Tetragonal HfVCSi from first principles

HfVCSi was modelled from HfZrCSi (P4/mmm; itself made from HfZrC2 by substitution) by replacing Zr by V.

The geometry is from PBEsol (our DFT code, 420 eV cutoff) under symmetry constraints. Values from the machine-learned potential PET-OMat-S, r2SCAN (our DFT code) and PBE (GPAW) follow a separate relaxation.

Computing times, on virtual CPUs of a shared Intel Xeon (Granite Rapids) server
Method | k-points | One run
PBEsol (our DFT code) | 10×10×7 | 20 s on 1 CPU
PBE (GPAW) | 10×10×7 | not given
r2SCAN (our DFT code) | 10×10×7 | 19 s on 1 CPU
PET-OMat-S | n/a | under 1 s on 1 CPU
One run is the wall time to compute the 4-atom cell from scratch, at fixed geometry with those k-points, plus any analysis of its bands, orbitals and charges, which differs between methods.

A machine-learned potential finds that this structure, once disturbed, distorts and gains at least 353 meV per atom. The density of states is a broadened average over interpolated bands, and can be 20% or more from the value at the Fermi level itself. The formation energy's elemental references include diamond-cubic C. The Fermi velocity is from interpolated bands, which at times puts it 10 to 20% too low.

The crystal is tetragonal (P4/mmm). Its primitive cell in POSCAR format:
HfVCSi
1.0
3.4644 0 0
0 3.4644 0
0 0 4.5999
C Si V Hf
1 1 1 1
Direct
0 0 0.5
0.5 0.5 0
0.5 0.5 0.5
0 0 0

Property | PBEsol | PET-OMat-S | r2SCAN | PBE
Formation energy (eV/atom) | 0.151 | 0.159 | 0.126 | 0.175
Volume per atom (Å³) | 13.80 | 14.36 | 14.14 | 14.44
Bulk modulus (GPa) | 163 | 146 | n/a | n/a
Density of states at E_F (states/eV per atom) | 0.65 | n/a | 0.65 | 0.70
Shear modulus (GPa) | 85 | 70 | n/a | n/a
Debye temperature from elasticity (K) | 447 | 409 | n/a | n/a
Highest phonon at Γ (cm⁻¹) | 542 | 504 | 534 | n/a
Mean Fermi velocity (10⁵ m/s) | 3.1 | n/a | 3.2 | 2.9

It has no band gap in PBEsol, and the states at the Fermi level are mainly V d.

At 0 K, PBEsol finds it unstable, with imaginary vibration at the zone centre (down to 238i cm⁻¹). In PBEsol it is unstable against its elements.